Relaxed structures: HfN

Films of HfN with (001) faces were cut to different thicknesses. Each has the bulk's composition, and bare surfaces. The in-plane lattice was held at the bulk's, and all atoms relaxed.

The (001) surface of HfN (Fm-3m), 6.8 Å film, relaxed in PBEsol:
6
Lattice="3.1831 0 0 0 3.1831 0 0 0 17.5015" pbc="T T F"
N 0 0 6.407
Hf 1.592 1.592 6.635
Hf 0 0 8.751
N 1.592 1.592 8.751
Hf 1.592 1.592 10.867
N 0 0 11.095

The (001) surface of HfN (Fm-3m), 9.0 Å film, relaxed in PBEsol:
8
Lattice="3.1831 0 0 0 3.1831 0 0 0 19.7523" pbc="T T F"
N 0 0 6.455
Hf 1.592 1.592 6.612
N 1.592 1.592 8.717
Hf 0 0 8.79
N 0 0 11.035
Hf 1.592 1.592 10.963
Hf 0 0 13.14
N 1.592 1.592 13.297

The (001) surface of HfN (Fm-3m), 11.3 Å film, relaxed in PBEsol:
10
Lattice="3.1831 0 0 0 3.1831 0 0 0 22.0031" pbc="T T F"
N 0 0 6.416
Hf 1.592 1.592 6.616
Hf 0 0 8.745
N 1.592 1.592 8.767
N 0 0 11.002
Hf 1.592 1.592 11.002
N 1.592 1.592 13.236
Hf 0 0 13.258
Hf 1.592 1.592 15.387
N 0 0 15.587
